Relaxed structures: Ba2Er2O5

Biaxial strain was applied to Ba2Er2O5 in the (010) plane. Positive strain is tensile. Indices refer to the conventional cell of the ordered crystal (C2/m). The atoms and the rest of the lattice relaxed, so that the only stress is the imposed one.

Ba2Er2O5 (C2/m), +0.75% biaxial strain in the (010) plane, spin-polarized, relaxed in PBEsol:
{"group": "C2/m", "cell": {"a": 12.269, "b": 4.203, "c": 7.039, "beta": 123.47}, "sites": [["Ba", "4i", 0.1301, 0.5, 0.9814], ["Er", "4i", 0.1126, 0, 0.4158], ["O", "2a", 0, 0, 0], ["O", "4i", 0.112, 0, 0.7254], ["O", "4i", 0.1576, 0.5, 0.3799]]}

Ba2Er2O5 (C2/m), +1.5% biaxial strain in the (010) plane, spin-polarized, relaxed in PBEsol:
{"group": "C2/m", "cell": {"a": 12.361, "b": 4.169, "c": 7.092, "beta": 123.47}, "sites": [["Ba", "4i", 0.1305, 0.5, 0.984], ["Er", "4i", 0.1122, 0, 0.4172], ["O", "2a", 0, 0, 0], ["O", "4i", 0.1114, 0, 0.7246], ["O", "4i", 0.1583, 0.5, 0.3791]]}

Ba2Er2O5 (C2/m), +2.25% biaxial strain in the (010) plane, spin-polarized, relaxed in PBEsol:
{"group": "C2/m", "cell": {"a": 12.452, "b": 4.135, "c": 7.144, "beta": 123.47}, "sites": [["Ba", "4i", 0.1309, 0.5, 0.9864], ["Er", "4i", 0.112, 0, 0.4187], ["O", "2a", 0, 0, 0], ["O", "4i", 0.1108, 0, 0.7239], ["O", "4i", 0.1589, 0.5, 0.3785]]}

Ba2Er2O5 (C2/m), +2.25% biaxial strain in the (010) plane, other dimensions held, spin-polarized, relaxed in PBEsol:
{"group": "C2/m", "cell": {"a": 12.452, "b": 4.239, "c": 7.144, "beta": 123.47}, "sites": [["Ba", "4i", 0.1296, 0.5, 0.9823], ["Er", "4i", 0.1131, 0, 0.4169], ["O", "2a", 0, 0, 0], ["O", "4i", 0.1111, 0, 0.7233], ["O", "4i", 0.1581, 0.5, 0.3801]]}
